Relaxed structures: Si2CGe

In Si2CGe, every Si atom was replaced by Sn or Pb. Each began in the structure of Si2CGe, and the atoms and the lattice relaxed within its symmetry.

Si2CGe (R3m), relaxed in PBEsol (VASP):
{"group": "R3m", "cell": {"a": 3.507, "c": 17.68}, "sites": [["C", "3a", 0, 0, 0.6286], ["Ge", "3a", 0, 0, 0.2605], ["Si", "3a", 0, 0, 0.125], ["Si", "3a", 0, 0, 0.7359]]}

Si2CGe (R3m), relaxed in PBE+D3 (CP2K):
{"group": "R3m", "cell": {"a": 3.542, "c": 17.677}, "sites": [["C", "3a", 0, 0, 0.3707], ["Ge", "3a", 0, 0, 0.7399], ["Si", "3a", 0, 0, 0.2633], ["Si", "3a", 0, 0, 0.8761]]}

Pb2CGe (R3m), relaxed in PBEsol (VASP):
{"group": "R3m", "cell": {"a": 3.294, "c": 27.118}, "sites": [["C", "3a", 0, 0, 0.3816], ["Ge", "3a", 0, 0, 0.7349], ["Pb", "3a", 0, 0, 0.2919], ["Pb", "3a", 0, 0, 0.8416]]}

Pb2CGe (R3m), relaxed in r2SCAN (VASP):
{"group": "R3m", "cell": {"a": 3.302, "c": 28.221}, "sites": [["C", "3a", 0, 0, 0.6187], ["Ge", "3a", 0, 0, 0.2648], ["Pb", "3a", 0, 0, 0.1624], ["Pb", "3a", 0, 0, 0.7041]]}

Pb2CGe (R3m), relaxed in PBE+D3 (CP2K):
{"group": "R3m", "cell": {"a": 3.331, "c": 27.594}, "sites": [["C", "3a", 0, 0, 0.3816], ["Ge", "3a", 0, 0, 0.735], ["Pb", "3a", 0, 0, 0.2923], ["Pb", "3a", 0, 0, 0.8411]]}
